Cubic HfZrPdAl from first principles

This crystal was modelled from HfZrNiAl (F-43m; itself made from Zr2TiAl by substitution) by replacing Ni by Pd.

How was it computed?
GPAW relaxed the cell in PBEsol, with GPAW's PBE PAW data sets, plane waves to 600 eV, Gaussian smearing of 0.1 eV. A copy was also relaxed with the machine-learned potential PET-OMat-S and PBE (VASP).

Computing times, on virtual CPUs of a shared server
Method | k-points | One run
PBEsol (GPAW) | 10×10×10 | 70 s on 2 CPUs
PBE (VASP) | 10×10×10 | not given
r2SCAN (VASP) | 10×10×10 | not given
PET-OMat-S | n/a | under 1 s on 1 CPU
One run is the wall time to compute the 4-atom cell from scratch, at fixed geometry with those k-points, plus any analysis of its bands, orbitals and charges, which differs between methods.

A machine-learned potential finds that this structure, once disturbed, distorts and gains at least 312 meV per atom. The density of states is a broadened average over interpolated bands, and can be 20% or more from the value at the Fermi level itself. The Fermi velocity is from interpolated bands, which at times puts it 10 to 20% too low.

Where are the atoms?
data_HfZrPdAl
_symmetry_space_group_name_H-M 'F-43m'
_symmetry_Int_Tables_number 216
_cell_length_a 6.589
_cell_length_b 6.589
_cell_length_c 6.589
_cell_angle_alpha 90
_cell_angle_beta 90
_cell_angle_gamma 90
loop_
_atom_site_label
_atom_site_fract_x
_atom_site_fract_y
_atom_site_fract_z
Al1 0 0 0
Pd1 0.25 0.25 0.25
Zr1 0.25 0.25 0.75
Hf1 0 0 0.5

What does the calculation predict?
Property | PBEsol | PET-OMat-S | PBE
Formation energy (eV/atom) | −0.209 | −0.211 | −0.190
Volume per atom (Å³) | 17.88 | 18.66 | 18.56
Bulk modulus (GPa) | n/a | 109 | n/a
Density of states at E_F (states/eV per atom) | 1.56 | n/a | 1.61
Mean Fermi velocity (10⁵ m/s) | 2.3 | n/a | 2.2

It has no band gap in PBEsol, and the states at the Fermi level are mainly Zr d and Hf d.

What is known of its stability?
At 0 K, PET-OMat-S finds it unstable, with imaginary vibration in a supercell of 32 atoms (down to 47i cm⁻¹).